Relaxed structures: Mg3Zn5Se4Te4

In Mg3Zn5Se4Te4, one Te atom in 8 (site 3 of 4) was replaced by Br, Sb or I. All runs used one cell of 32 atoms, in which the atoms and the lattice relaxed.

Mg3Zn5Se4Te4 (Pm), relaxed in r2SCAN:
{"group": "Pm", "cell": {"a": 10.106, "b": 4.248, "c": 10.124, "beta": 93.22}, "sites": [["Mg", "1a", 0.9249, 0, 0.5685], ["Mg", "1b", 0.1725, 0.5, 0.3539], ["Mg", "1b", 0.5947, 0.5, 0.4273], ["Se", "1a", 0.162, 0, 0.494], ["Se", "1a", 0.2256, 0, 0.8909], ["Se", "1a", 0.7338, 0, 0.3903], ["Se", "1b", 0.4704, 0.5, 0.6499], ["Te", "1a", 0.6372, 0, 0.9723], ["Te", "1b", 0.3999, 0.5, 0.2206], ["Te", "1b", 0.8939, 0.5, 0.7333], ["Te", "1b", 0.9771, 0.5, 0.1471], ["Zn", "1a", 0.3365, 0, 0.6773], ["Zn", "1a", 0.4023, 0, 0.0691], ["Zn", "1a", 0.8236, 0, 0.166], ["Zn", "1b", 0.092, 0.5, 0.9161], ["Zn", "1b", 0.6536, 0.5, 0.8234]]}

Br substituting for Te (site 3 of 4) in Mg3Zn5Se4Te4 (Pm), 1 in 8, relaxed in r2SCAN:
32
Lattice="0 -8.5722 0 10.1391 0 -0.1242 -0.6161 4.2861 10.1137" pbc="T T T"
Zn 4.062 -4.275 0.664
Zn 4.062 -0.011 0.664
Te 9.846 -2.143 1.382
Br 9.642 -6.429 1.574
Zn 8.163 -4.142 1.671
Zn 8.163 -0.144 1.671
Te 3.797 -6.429 2.157
Te 3.913 -2.143 2.199
Mg 1.399 -6.429 3.511
Mg 1.55 -2.143 3.61
Se 7.164 -4.297 3.896
Se 7.164 0.011 3.896
Mg 5.71 -6.429 4.22
Mg 5.762 -2.143 4.294
Se 1.286 -4.31 4.955
Se 1.286 0.024 4.955
Mg 9.013 -4.275 5.688
Mg 9.013 -0.011 5.688
Se 4.355 -2.143 6.505
Se 4.408 2.143 6.489
Zn 3.056 -4.326 6.758
Zn 3.056 0.04 6.758
Te 8.591 2.143 7.322
Te 8.613 -2.143 7.368
Zn 6.102 -2.143 8.252
Zn 6.133 2.143 8.264
Zn 0.804 -2.143 8.735
Se 1.807 -4.366 8.941
Se 1.807 0.08 8.941
Zn 0.405 2.143 9.235
Te 5.879 -4.277 9.777
Te 5.879 -0.01 9.777

Br substituting for Te (site 3 of 4) in Mg3Zn5Se4Te4 (Pm), 1 in 8, relaxed in PBEsol:
32
Lattice="0 -8.5118 0 10.0718 0 -0.1226 -0.6112 4.2559 10.0528" pbc="T T T"
Zn 4.03 -4.243 0.658
Zn 4.03 -0.013 0.658
Te 9.797 -2.128 1.354
Br 9.619 -6.384 1.464
Zn 8.144 -4.134 1.624
Zn 8.144 -0.122 1.624
Te 3.79 -6.384 2.136
Te 3.907 -2.128 2.178
Mg 1.398 -6.384 3.471
Mg 1.555 -2.128 3.584
Se 7.148 -4.274 3.84
Se 7.148 0.018 3.84
Mg 5.686 -6.384 4.203
Mg 5.754 -2.128 4.272
Se 1.298 -4.284 4.933
Se 1.298 0.028 4.933
Mg 8.963 -4.243 5.656
Mg 8.963 -0.013 5.656
Se 4.307 -2.128 6.462
Se 4.362 2.128 6.458
Zn 3.024 -4.291 6.742
Zn 3.024 0.035 6.742
Te 8.526 -2.128 7.337
Te 8.523 2.128 7.289
Zn 6.037 -2.128 8.2
Zn 6.078 2.128 8.216
Se 1.772 -4.318 8.899
Zn 0.667 -2.128 8.886
Se 1.772 0.062 8.899
Zn 0.404 2.128 9.173
Te 5.831 -4.247 9.713
Te 5.831 -0.009 9.713

Sb substituting for Te (site 3 of 4) in Mg3Zn5Se4Te4 (Pm), 1 in 8, relaxed in r2SCAN:
32
Lattice="0 -8.3166 0 10.2062 0 -0.0466 -0.5408 4.1583 10.2016" pbc="T T T"
Zn 4.043 -4.162 0.652
Zn 4.043 0.004 0.652
Te 9.887 -2.079 1.432
Sb 9.981 -6.237 1.48
Zn 8.284 -4.254 1.653
Zn 8.284 0.096 1.653
Te 3.939 -2.079 2.245
Te 3.979 -6.237 2.253
Mg 1.587 -6.237 3.616
Mg 1.551 -2.079 3.586
Se 7.291 -4.146 3.944
Se 7.291 -0.013 3.944
Mg 5.847 -6.237 4.327
Mg 5.812 -2.079 4.333
Se 1.388 -4.146 5.077
Se 1.388 -0.012 5.077
Mg 9.139 -4.158 5.722
Mg 9.139 -0.001 5.722
Se 4.476 -2.079 6.605
Se 4.48 2.079 6.585
Zn 3.076 -4.156 6.899
Zn 3.076 -0.002 6.899
Te 8.716 -2.079 7.459
Te 8.718 2.079 7.472
Zn 6.242 -2.079 8.338
Zn 6.228 2.079 8.331
Se 1.837 -4.157 9.052
Se 1.837 -0.001 9.052
Zn 0.465 2.079 9.339
Zn 0.398 -2.079 9.417
Te 5.946 -4.164 9.909
Te 5.946 0.005 9.909

Sb substituting for Te (site 3 of 4) in Mg3Zn5Se4Te4 (Pm), 1 in 8, relaxed in PBEsol:
32
Lattice="0 -8.2513 0 10.1481 0 -0.0483 -0.5396 4.1256 10.1581" pbc="T T T"
Zn 4.013 -4.129 0.644
Zn 4.013 0.004 0.644
Te 9.821 -2.063 1.412
Sb 9.923 -6.188 1.465
Zn 8.231 -4.218 1.63
Zn 8.231 0.092 1.63
Te 3.962 -6.188 2.233
Te 3.922 -2.063 2.225
Mg 1.58 -6.188 3.598
Mg 1.539 -2.063 3.559
Se 7.258 -4.109 3.904
Se 7.258 -0.016 3.904
Mg 5.813 -6.188 4.312
Mg 5.77 -2.063 4.324
Se 1.4 -4.111 5.07
Se 1.4 -0.015 5.07
Mg 9.092 -4.125 5.687
Mg 9.092 -0.001 5.687
Se 4.446 -2.063 6.595
Se 4.449 2.063 6.567
Zn 3.063 -4.124 6.886
Zn 3.063 -0.001 6.886
Te 8.662 -2.063 7.439
Te 8.661 2.063 7.449
Zn 6.205 -2.063 8.309
Zn 6.189 2.063 8.297
Se 1.815 -4.123 9.014
Se 1.815 -0.002 9.014
Zn 0.454 2.063 9.303
Zn 0.397 -2.063 9.372
Te 5.903 -4.132 9.868
Te 5.903 0.006 9.868

I substituting for Te (site 3 of 4) in Mg3Zn5Se4Te4 (Pm), 1 in 8, relaxed in r2SCAN:
32
Lattice="0 -8.6203 0 10.148 0 -0.0813 -0.5733 4.3101 10.1021" pbc="T T T"
Zn 4.045 -4.293 0.674
Zn 4.045 -0.017 0.674
Te 9.851 -2.155 1.413
I 9.766 -6.465 1.45
Zn 8.131 -4.116 1.672
Zn 8.131 -0.194 1.672
Te 3.885 -6.465 2.167
Te 3.923 -2.155 2.209
Mg 1.576 -6.465 3.64
Mg 1.554 -2.155 3.605
Se 7.183 -4.309 3.915
Se 7.183 -0.001 3.915
Mg 5.762 -6.465 4.253
Mg 5.77 -2.155 4.318
Se 1.328 -4.31 4.981
Se 1.328 -0.001 4.981
Mg 9.045 -4.305 5.701
Mg 9.045 -0.005 5.701
Se 4.393 -2.155 6.54
Se 4.415 2.155 6.497
Zn 3.102 -4.33 6.797
Zn 3.102 0.02 6.797
Te 8.636 2.155 7.333
Te 8.651 -2.155 7.361
Zn 6.162 2.155 8.246
Zn 6.159 -2.155 8.268
Zn 0.716 -2.155 8.91
Se 1.81 -4.366 8.963
Se 1.81 0.055 8.963
Zn 0.452 2.155 9.209
Te 5.905 -4.315 9.763
Te 5.905 0.005 9.763

I substituting for Te (site 3 of 4) in Mg3Zn5Se4Te4 (Pm), 1 in 8, relaxed in PBEsol:
32
Lattice="0 -8.5637 0 10.0799 0 -0.0826 -0.5711 4.2819 10.0475" pbc="T T T"
Zn 4.016 -4.263 0.666
Zn 4.016 -0.019 0.666
I 9.707 -6.423 1.402
Te 9.795 -2.141 1.39
Zn 8.093 -4.1 1.636
Zn 8.093 -0.182 1.636
Te 3.869 -6.423 2.14
Te 3.914 -2.141 2.187
Mg 1.574 -6.423 3.616
Mg 1.555 -2.141 3.583
Se 7.149 -4.286 3.868
Se 7.149 0.004 3.868
Mg 5.723 -6.423 4.239
Mg 5.746 -2.141 4.302
Se 1.337 -4.281 4.968
Se 1.337 -0.001 4.968
Mg 8.987 -4.275 5.665
Mg 8.987 -0.006 5.665
Se 4.348 -2.141 6.509
Se 4.367 2.141 6.474
Zn 3.073 -4.298 6.782
Zn 3.073 0.016 6.782
Te 8.579 -2.141 7.33
Te 8.568 2.141 7.301
Zn 6.107 -2.141 8.22
Zn 6.112 2.141 8.201
Se 1.781 -4.331 8.923
Zn 0.656 -2.141 8.938
Se 1.781 0.049 8.923
Zn 0.442 2.141 9.159
Te 5.857 -4.286 9.701
Te 5.857 0.004 9.701
